Orthorhombic PbV2SnO7 from first principles

The starting structure is that of Sb2Pb2O7 (Ima2), with Sb replaced by V, and the Pb on one of its sites replaced by Sn.

VASP relaxed the atoms and the lattice in PBE+U, with PBE PAW potentials (O, V_pv, Sn_d, Pb_d), a 520 eV cutoff, Gaussian smearing of 0.05 eV, U = 3.25 eV on V d and 4×4×4 k-points along the computed cell's own vectors. r2SCAN was run once at that geometry, with no U, from the same starting spins. The spins are collinear and spin–orbit coupling is left out, so no moment has an orbital part. An atom's moment is the part within a sphere round it, so the atoms' moments needn't add up to the cell's. In a test, such moments on V to Ni lay typically 0.2 to 0.4 μB from measured ordered moments. In a test, a search of spin orders like the one below ended with antiparallel spins for three in four known antiferromagnets, and with parallel ones for seven in eight ferromagnets.

Computing times, on virtual CPUs of a shared server
Method | k-points | Work | Runs | Total CPU time
PBE+U (VASP) | 4×4×4 | 1 cell of 22 atoms, relaxed | 26 | 16 h
r2SCAN (VASP) | 4×4×4 | 1 cell of 22 atoms, fixed geometry | 1 | 85 min
A total includes any relaxation, mostly from another method's geometry, and further runs for band edges, spin states, other properties or references, whose cells and meshes can differ.

A machine-learned potential finds that the relaxed structure, once disturbed, distorts and gains about 47 meV per atom or more. The PBE+U formation energy is against the pure elements, each relaxed by the same method but with no U on V. It includes the fitted corrections of Wang et al. (2021) that the Materials Project uses: −0.687 eV for each O and −1.700 eV for each V. In a test on known compounds, such values lay typically 0.05 eV per atom from measured enthalpies, and over 0.18 in one case of ten. It doesn't show whether the crystal is stable against other compounds.

Property | Method and value
Net spin moment of the 22-atom cell | PBE+U gives 0.00 μB, r2SCAN gives 0.00 μB
Formation energy | PBE+U gives −2.111 eV/atom
Volume | PBE+U gives 12.51 Å³ per atom

In PBE+U the state given has antiparallel spins that cancel, and a gap at the computed k-points. Its spins started with sizes of 3 μB on some of the V. The crystal was first relaxed from a start with parallel spins, and one other pattern of signs was then tried at that geometry. That lay 2 meV per atom of V below the first state, so it was relaxed in its turn and is the one given. The first had parallel spins, with a net moment of 4.00 μB for this cell. So small a difference leaves the true order open. The relaxation kept the symmetry of the atoms and their starting spins. Any distortions of under 0.02 Å were then averaged out.

The crystal is orthorhombic (Ima2). Its 22-atom cell in extended XYZ format, in Å:
22
Lattice="-5.2905 3.6675 3.5447 5.2905 -3.6675 3.5447 5.2905 3.6675 -3.5447" pbc="T T T"
O -1.265 3.219 3.697
O 6.556 0.449 0.152
O -4.026 3.219 3.697
O 9.316 0.449 0.152
O 0.795 1.883 1.859
O 4.496 1.784 -1.686
O 4.496 1.883 1.859
O 6.085 -1.883 1.859
O 4.041 -0.436 3.605
O 1.249 4.103 0.06
O 1.249 -0.436 3.605
O 4.041 4.103 0.06
O 2.645 5.393 1.851
O -2.645 1.942 1.851
V -2.645 2.005 3.568
V 7.936 1.662 0.023
V 0 3.667 1.669
V 0 0 5.213
Sn 5.291 0 1.891
Sn 0 0 1.891
Pb 2.645 1.721 3.635
Pb 2.645 1.947 0.09

Spin moments in μB, in the same order of atoms:
PBE+U: −0.01 −0.01 0.01 0.01 −0.03 −0.03 0.03 0.03 −0.02 −0.02 0.02 0.02 0.00 0.00 0.00 0.00 1.91 −1.91 −0.01 0.01 0.00 0.00
r2SCAN: −0.01 −0.01 0.01 0.01 −0.04 −0.04 0.04 0.04 −0.03 −0.03 0.03 0.03 0.00 0.00 0.00 0.00 1.78 −1.78 −0.01 0.01 0.00 0.00